Crystal record: AlB4N3P2 (R3m)

The starting structure is that of BN (F-43m), with 1/5 of the B replaced by Al and 2/5 of the N replaced by P in one ordered arrangement.

The geometry is from r2SCAN (VASP, 520 eV cutoff) under symmetry constraints. Single-point runs followed with the hybrid HSE06 (Quantum ESPRESSO). Values from PBEsol (VASP) follow a separate relaxation.

Computing times, on virtual CPUs of a shared Intel Xeon server
Method | k-points | One run
r2SCAN (VASP) | 10×10×10 | not given
PBEsol (VASP) | 10×10×10 | not given
TASK (VASP) | 10×10×10 | not given
LAK (VASP) | 10×10×10 | not given
r2SCANh (VASP) | 5×5×5 | not given
HSE06 (Quantum ESPRESSO) | 5×5×5 | 22 min on 16 CPUs
One run is the wall time to compute the 10-atom cell from scratch, at fixed geometry with those k-points, plus any analysis of its bands, orbitals and charges, which differs between methods.

The HSE06 k-mesh misses a band edge, which was reached by a step of 0.45 eV along the r2SCAN bands. The formation energy's elemental references include orthorhombic P.

data_AlB4N3P2
_symmetry_space_group_name_H-M 'R3m'
_symmetry_Int_Tables_number 160
_cell_length_a 2.961
_cell_length_b 2.961
_cell_length_c 36.081
_cell_angle_alpha 90
_cell_angle_beta 90
_cell_angle_gamma 120
loop_
_atom_site_label
_atom_site_fract_x
_atom_site_fract_y
_atom_site_fract_z
B1 0 0 0.998
B2 0 0 0.793
B3 0 0 0.2011
B4 0 0 0.6083
N1 0 0 0.3454
N2 0 0 0.7492
N3 0 0 0.9555
Al1 0 0 0.3977
P1 0 0 0.1474
P2 0 0 0.5542

Band gap (eV): r2SCAN gives 0.69, HSE06 gives 1.32, PBEsol gives 0.11
Formation energy (eV/atom): r2SCAN gives −0.620, PBEsol gives −0.589
Volume per atom (Å³): r2SCAN gives 9.13, PBEsol gives 9.09
Bulk modulus (GPa): PBEsol gives 217

In r2SCAN the gap is indirect; the valence edge is mainly B p and P p; the conduction edge is mainly B p and N s.

At 0 K, r2SCAN finds it unstable, with imaginary vibration at the zone centre (down to 59i cm⁻¹), though PBEsol finds no imaginary vibration at the zone centre.